Relaxed structures: CdIn2SiO6

In CdIn2SiO6, a fraction x of the In atoms was replaced by Ga. Every composition used one cell of 10 atoms with 2 of these sites, and the atoms and the lattice relaxed.

CdIn2SiO6 (R3), relaxed in HSE06 (our DFT code):
{"group": "R3", "cell": {"a": 5.295, "c": 14.1}, "sites": [["Cd", "3a", 0, 0, 0.0001], ["In", "3a", 0, 0, 0.2194], ["In", "3a", 0, 0, 0.7343], ["O", "9b", 0.0526, 0.3655, 0.1269], ["O", "9b", 0.0718, 0.676, 0.2761], ["Si", "3a", 0, 0, 0.526]]}

CdIn2SiO6 (R3), relaxed in WC (GPAW):
{"group": "R3", "cell": {"a": 5.314, "c": 14.054}, "sites": [["Cd", "3a", 0, 0, 0.0012], ["In", "3a", 0, 0, 0.2206], ["In", "3a", 0, 0, 0.7352], ["O", "9b", 0.0534, 0.363, 0.1257], ["O", "9b", 0.0704, 0.6744, 0.2765], ["Si", "3a", 0, 0, 0.5254]]}

CdIn2SiO6 (R3), relaxed in optB88-vdW (SIESTA):
{"group": "R3", "cell": {"a": 5.405, "c": 14.167}, "sites": [["Cd", "3a", 0, 0, 0.0012], ["In", "3a", 0, 0, 0.2236], ["In", "3a", 0, 0, 0.7376], ["O", "9b", 0.057, 0.363, 0.1246], ["O", "9b", 0.0705, 0.6715, 0.276], ["Si", "3a", 0, 0, 0.5246]]}

CdInGaSiO6 (R3), relaxed in PBEsol (our DFT code):
{"group": "R3", "cell": {"a": 5.106, "c": 14.255}, "sites": [["Cd", "3a", 0, 0, 0.9984], ["Ga", "3a", 0, 0, 0.2139], ["In", "3a", 0, 0, 0.7339], ["O", "9b", 0.0494, 0.3484, 0.1295], ["O", "9b", 0.0745, 0.7041, 0.2754], ["Si", "3a", 0, 0, 0.5279]]}

CdInGaSiO6 (R3), relaxed in r2SCAN (our DFT code):
{"group": "R3", "cell": {"a": 5.099, "c": 14.269}, "sites": [["Cd", "3a", 0, 0, 0.999], ["Ga", "3a", 0, 0, 0.2139], ["In", "3a", 0, 0, 0.7332], ["O", "9b", 0.0488, 0.3493, 0.1298], ["O", "9b", 0.0753, 0.7053, 0.2751], ["Si", "3a", 0, 0, 0.5279]]}

CdInGaSiO6 (R3), relaxed in WC (GPAW):
{"group": "R3", "cell": {"a": 5.129, "c": 14.246}, "sites": [["Cd", "3a", 0, 0, 0.0019], ["Ga", "3a", 0, 0, 0.7867], ["In", "3a", 0, 0, 0.266], ["O", "9b", 0.0155, 0.3823, 0.2042], ["O", "9b", 0.0349, 0.7409, 0.3906], ["Si", "3a", 0, 0, 0.472]]}

CdInGaSiO6 (R3), relaxed in optB88-vdW (SIESTA):
{"group": "R3", "cell": {"a": 5.196, "c": 14.398}, "sites": [["Cd", "3a", 0, 0, 0.0024], ["Ga", "3a", 0, 0, 0.7843], ["In", "3a", 0, 0, 0.2639], ["O", "9b", 0.0146, 0.3853, 0.2047], ["O", "9b", 0.0368, 0.742, 0.3912], ["Si", "3a", 0, 0, 0.4726]]}

CdGa2SiO6 (R3), relaxed in HSE06 (our DFT code):
{"group": "R3", "cell": {"a": 5.02, "c": 13.626}, "sites": [["Cd", "3a", 0, 0, 0.0032], ["Ga", "3a", 0, 0, 0.2693], ["Ga", "3a", 0, 0, 0.785], ["O", "9b", 0.0033, 0.3147, 0.5389], ["O", "9b", 0.0386, 0.62, 0.0545], ["Si", "3a", 0, 0, 0.4733]]}

CdGa2SiO6 (R3), relaxed in PBEsol (our DFT code):
{"group": "R3", "cell": {"a": 5.035, "c": 13.629}, "sites": [["Cd", "3a", 0, 0, 0.0031], ["Ga", "3a", 0, 0, 0.269], ["Ga", "3a", 0, 0, 0.785], ["O", "9b", 0.0051, 0.3158, 0.5393], ["O", "9b", 0.0386, 0.621, 0.0542], ["Si", "3a", 0, 0, 0.4736]]}

CdGa2SiO6 (R3), relaxed in r2SCAN (our DFT code):
{"group": "R3", "cell": {"a": 5.026, "c": 13.625}, "sites": [["Cd", "3a", 0, 0, 0.0028], ["Ga", "3a", 0, 0, 0.2695], ["Ga", "3a", 0, 0, 0.7848], ["O", "9b", 0.0035, 0.315, 0.5391], ["O", "9b", 0.0381, 0.6193, 0.0544], ["Si", "3a", 0, 0, 0.4735]]}

CdGa2SiO6 (R3), relaxed in optB88-vdW (SIESTA):
{"group": "R3", "cell": {"a": 5.123, "c": 13.776}, "sites": [["Cd", "3a", 0, 0, 0.0041], ["Ga", "3a", 0, 0, 0.2661], ["Ga", "3a", 0, 0, 0.7828], ["O", "9b", 0.007, 0.3158, 0.5402], ["O", "9b", 0.0398, 0.6216, 0.0545], ["Si", "3a", 0, 0, 0.4742]]}
